Relaxed structures: SnPtS2Se2

Hydrostatic pressure was applied to SnPtS2Se2. The atoms and the lattice relaxed at each pressure.

SnPtS2Se2 (Pm), at 2 GPa, relaxed in PBE+D3(BJ):
{"group": "Pm", "cell": {"a": 5.123, "b": 3.716, "c": 6.39, "beta": 90.5}, "sites": [["Pt", "1b", 0.9943, 0.5, 0.4997], ["S", "1a", 0.7494, 0, 0.6446], ["S", "1b", 0.7207, 0.5, 0.1874], ["Se", "1a", 0.2632, 0, 0.3526], ["Se", "1b", 0.2876, 0.5, 0.817], ["Sn", "1a", 0.9848, 0, 0.9986]]}

SnPtS2Se2 (Pm), at 4 GPa, relaxed in PBE+D3(BJ):
{"group": "Pm", "cell": {"a": 4.972, "b": 3.705, "c": 6.381, "beta": 90.41}, "sites": [["Pt", "1b", 0.9939, 0.5, 0.4997], ["S", "1a", 0.7435, 0, 0.6455], ["S", "1b", 0.7133, 0.5, 0.1872], ["Se", "1a", 0.2696, 0, 0.3517], ["Se", "1b", 0.2949, 0.5, 0.8171], ["Sn", "1a", 0.9848, 0, 0.9987]]}

SnPtS2Se2 (Pm), at 8 GPa, relaxed in PBE+D3(BJ):
{"group": "Pm", "cell": {"a": 4.796, "b": 3.683, "c": 6.345, "beta": 90.29}, "sites": [["Pt", "1b", 0.9934, 0.5, 0.4997], ["S", "1a", 0.7361, 0, 0.6465], ["S", "1b", 0.7051, 0.5, 0.1871], ["Se", "1a", 0.2772, 0, 0.3505], ["Se", "1b", 0.3036, 0.5, 0.8175], ["Sn", "1a", 0.9847, 0, 0.9986]]}
